Relaxed structures: GaAl4PAs4

In GaAl4PAs4, one As atom in 16 (site 4 of 4) was replaced by Ge, Se or Te. All runs used one cell of 40 atoms, in which the atoms and the lattice relaxed.

GaAl4PAs4 (Cm), relaxed in r2SCAN:
{"group": "Cm", "cell": {"a": 20.707, "b": 3.984, "c": 5.631, "beta": 105.76}, "sites": [["Al", "2a", 0.0002, 0, 0.0028], ["Al", "2a", 0.1, 0.5, 0.6031], ["Al", "2a", 0.3, 0.5, 0.7878], ["Al", "2a", 0.3967, 0, 0.3998], ["As", "2a", 0.1014, 0, 0.3521], ["As", "2a", 0.2014, 0.5, 0.9509], ["As", "2a", 0.3986, 0.5, 0.148], ["As", "2a", 0.4985, 0, 0.7485], ["Ga", "2a", 0.2031, 0, 0.2067], ["P", "2a", 0.2999, 0, 0.5504]]}

Ge substituting for As (site 4 of 4) in GaAl4PAs4 (Cm), 1 in 16, relaxed in r2SCAN:
40
Lattice="-1.55 -7.9497 5.429 1.54 -7.9573 -5.443 8.8316 1.9987 5.4227" pbc="T T T"
As 3.115 -7.954 -3.539
Al 2.674 -9.936 -2.17
Al 2.673 -5.973 -2.168
Al 6.564 -5.97 -1.161
As 4.245 -9.927 -0.281
As 4.253 -5.96 -0.287
Al -0.006 -7.952 0.013
Al 10.351 -5.961 -0.004
Al -0.006 -3.963 0.023
Ge 8.057 -5.953 0.78
Ga 3.89 -11.926 1.097
Ga 3.889 -7.942 1.113
Ga 3.897 -3.978 1.115
As 1.562 -11.936 1.893
As 1.558 -7.949 1.904
As 1.564 -3.964 1.907
Al 7.587 -7.921 2.161
Al 7.595 -3.998 2.17
P 5.365 -11.924 2.961
P 5.354 -7.956 2.989
P 5.357 -3.96 2.993
P 5.377 0.002 2.972
Al 1.147 -9.948 3.258
Al 1.149 -5.955 3.265
As 9.181 -7.947 4.05
As 9.185 -3.955 4.059
Al 4.996 -9.948 4.269
Al 5 -5.958 4.268
Al 4.999 -1.972 4.277
As 2.705 -9.944 5.151
As 2.71 -5.961 5.158
Al 8.817 -9.945 5.433
As 6.493 -9.938 6.221
As 6.497 -5.955 6.22
As 6.496 -1.97 6.229
Ga 2.35 -7.955 6.542
Al 6.067 -7.945 7.599
Al 6.066 -3.967 7.601
As 7.662 -7.944 9.469
As 7.663 -3.959 9.472

Ge substituting for As (site 4 of 4) in GaAl4PAs4 (Cm), 1 in 16, relaxed in PBEsol (doubtful: it relaxed to a cell whose proportions differ from the given one's by over 8%):
40
Lattice="-1.5385 -7.9417 5.4262 1.535 -7.9438 -5.4303 8.8246 1.989 5.4253" pbc="T T T"
As 3.118 -7.941 -3.531
Al 2.672 -9.917 -2.156
Al 2.667 -5.966 -2.153
Al 6.559 -5.958 -1.151
As 4.242 -9.914 -0.27
As 4.248 -5.955 -0.277
Al -0.006 -11.928 0.025
Al 0.001 -7.941 0.02
Al 10.342 -5.957 0.022
Al -0.004 -3.958 0.031
Ge 8.04 -5.953 0.786
Ga 3.896 -11.908 1.104
Ga 3.897 -7.931 1.123
Ga 3.9 -3.977 1.121
As 1.573 -11.926 1.902
As 1.568 -7.941 1.909
As 1.571 -3.96 1.91
Al 7.586 -7.911 2.171
Al 7.585 -3.999 2.173
P 5.356 -11.913 2.966
P 5.352 -7.951 2.995
P 5.351 -3.957 2.996
P 5.367 0.001 2.973
Al 1.154 -9.938 3.263
Al 1.153 -5.949 3.269
As 9.172 -7.948 4.062
As 9.169 -3.956 4.063
Al 5.002 -9.94 4.271
Al 5.004 -5.954 4.266
Al 5 -1.971 4.276
As 2.711 -9.937 5.157
As 2.715 -5.958 5.161
As 6.491 -9.932 6.228
As 6.496 -5.954 6.222
As 6.492 -1.976 6.232
Ga 2.366 -7.95 6.543
Al 6.065 -7.94 7.603
Al 6.061 -3.969 7.602
As 7.66 -7.941 9.472
As 7.656 -3.967 9.473

Se substituting for As (site 4 of 4) in GaAl4PAs4 (Cm), 1 in 16, relaxed in r2SCAN:
40
Lattice="-1.5289 -7.9899 5.404 1.5286 -7.9891 -5.4029 8.8103 1.9972 5.4089" pbc="T T T"
As 3.082 -7.99 -3.484
Al 2.684 -10.001 -2.144
Al 2.687 -5.98 -2.146
Al 6.477 -5.99 -1.219
As 4.245 -9.994 -0.258
As 4.245 -5.993 -0.245
Al 0.003 -11.978 0.017
Al 0.003 -4.002 0.014
Se 8.011 -5.993 0.81
Ga 3.886 -11.986 1.122
Ga 3.882 -8.002 1.115
Ga 3.886 -3.984 1.116
As 1.558 -11.975 1.908
As 1.556 -7.989 1.904
As 1.558 -4.005 1.904
Al 7.578 -8.068 2.212
Al 7.58 -3.917 2.21
P 5.367 -11.978 2.988
P 5.353 -7.98 2.977
P 5.356 -4.006 2.978
P 5.364 -0.005 2.986
Al 1.148 -9.98 3.264
Al 1.148 -5.998 3.263
As 9.153 -11.975 4.05
As 9.173 -7.98 4.052
As 9.176 -4.006 4.052
As 9.153 -0.008 4.051
Al 4.995 -9.98 4.249
Al 4.996 -2.005 4.248
Al 5 -5.992 4.261
As 2.713 -9.98 5.148
As 2.712 -5.99 5.147
Al -1.451 -7.989 5.387
Al 8.801 -5.993 5.431
As 6.486 -9.983 6.197
As 6.482 -5.993 6.209
As 6.487 -2.001 6.195
Ga 2.358 -7.984 6.52
Al 6.059 -7.985 7.561
Al 6.059 -3.999 7.56

Se substituting for As (site 4 of 4) in GaAl4PAs4 (Cm), 1 in 16, relaxed in PBEsol (doubtful: it relaxed to a cell whose proportions differ from the given one's by over 8%):
40
Lattice="-1.5294 -7.968 5.4112 1.5283 -7.9671 -5.4102 8.8159 1.9922 5.4176" pbc="T T T"
As 3.09 -7.969 -3.487
Al 2.683 -9.974 -2.144
Al 2.69 -5.962 -2.147
Al 6.48 -5.974 -1.216
As 4.247 -9.969 -0.257
As 4.245 -5.976 -0.243
Al 0.007 -11.944 0.021
Al -0.005 -7.968 0.029
Al 0.007 -3.992 0.018
Se 8.016 -5.976 0.808
Ga 3.89 -11.954 1.126
Ga 3.885 -7.981 1.115
Ga 3.889 -3.972 1.118
As 1.565 -11.94 1.91
As 1.564 -7.968 1.908
As 1.566 -3.995 1.905
Al 7.579 -8.04 2.217
Al 7.582 -3.911 2.217
P 5.367 -11.943 2.988
P 5.351 -7.957 2.977
P 5.354 -3.996 2.979
P 5.364 -0.006 2.986
Al 1.144 -9.951 3.273
Al 1.146 -5.982 3.271
As 9.155 -11.94 4.054
As 9.177 -7.956 4.057
As 9.183 -3.996 4.057
As 9.154 -0.01 4.053
Al 4.996 -9.952 4.256
Al 4.999 -5.976 4.269
Al 4.999 -1.999 4.255
As 2.714 -9.952 5.156
As 2.712 -5.973 5.155
Al -1.45 -7.967 5.399
As 6.492 -9.959 6.201
As 6.486 -5.976 6.214
As 6.493 -1.993 6.2
Ga 2.36 -7.961 6.53
Al 6.058 -7.966 7.572
Al 6.061 -3.985 7.572

Te substituting for As (site 4 of 4) in GaAl4PAs4 (Cm), 1 in 16, relaxed in r2SCAN:
40
Lattice="-1.5403 -8.0198 5.4292 1.5412 -8.0196 -5.4286 8.842 2.0042 5.4239" pbc="T T T"
As 3.131 -8.018 -3.496
Al 2.696 -10.03 -2.158
Al 2.684 -6.006 -2.16
Al 6.422 -6.014 -1.335
As 4.252 -10.017 -0.265
As 4.233 -6.016 -0.255
Al 0.012 -12.038 0.033
Al 0.01 -4.004 0.035
Te 8.048 -6.015 0.808
Ga 3.9 -12.026 1.097
Ga 3.888 -8.031 1.12
Ga 3.897 -3.996 1.115
As 1.575 -12.036 1.914
As 1.557 -8.02 1.914
As 1.571 -4.005 1.919
Al 7.582 -8.207 2.296
Al 7.581 -3.822 2.295
P 5.38 -12.011 2.963
P 5.346 -8.029 3.005
P 5.346 -4.001 3.005
P 5.388 -0.02 2.969
Al 1.164 -10.033 3.259
Al 1.167 -6.01 3.264
As 9.216 -12.004 4.038
As 9.219 -8.027 4.092
As 9.213 -4.004 4.093
Al 4.996 -10.033 4.27
Al 5.015 -6.016 4.273
Al 4.994 -1.997 4.272
As 2.714 -10.03 5.16
As 2.724 -6.017 5.162
Al -1.332 -8.019 5.362
Al 8.832 -6.016 5.449
As 6.51 -9.996 6.214
As 6.505 -6.016 6.224
As 6.508 -2.035 6.216
Ga 2.375 -8.026 6.533
Al 6.083 -8.003 7.586
Al 6.08 -4.029 7.586
As 7.676 -8.048 9.469

Te substituting for As (site 4 of 4) in GaAl4PAs4 (Cm), 1 in 16, relaxed in PBEsol (doubtful: it relaxed to a cell whose proportions differ from the given one's by over 8%):
40
Lattice="-1.5367 -7.9982 5.4341 1.5368 -7.9973 -5.4327 8.8498 1.9989 5.437" pbc="T T T"
As 3.137 -7.996 -3.496
Al 2.693 -10.004 -2.156
Al 2.683 -5.987 -2.157
Al 6.424 -5.998 -1.324
As 4.25 -9.991 -0.262
As 4.231 -6 -0.249
Al 0.016 -12.004 0.039
Al -0.007 -7.997 0.031
Al 0.015 -3.995 0.04
Te 8.056 -5.998 0.813
Ga 3.904 -11.994 1.102
Ga 3.893 -8.009 1.124
Ga 3.901 -3.984 1.118
As 1.585 -12.003 1.917
As 1.565 -7.997 1.916
As 1.581 -3.996 1.921
Al 7.583 -8.182 2.308
Al 7.583 -3.813 2.308
P 5.38 -11.976 2.967
P 5.343 -8.005 3.008
P 5.344 -3.992 3.009
P 5.388 -0.022 2.973
Al 1.163 -10.005 3.266
Al 1.167 -5.994 3.273
As 9.218 -11.967 4.046
As 9.217 -0.032 4.047
As 9.224 -8.003 4.103
As 9.219 -3.995 4.103
Al 4.999 -10.003 4.281
Al 5.019 -6.001 4.285
Al 4.998 -1.991 4.283
As 2.715 -10.001 5.167
As 2.727 -6.001 5.17
Al -1.32 -7.996 5.369
As 6.518 -9.969 6.222
As 6.513 -5.999 6.234
As 6.517 -2.029 6.223
Ga 2.385 -8.003 6.543
Al 6.087 -7.983 7.602
Al 6.085 -4.016 7.603
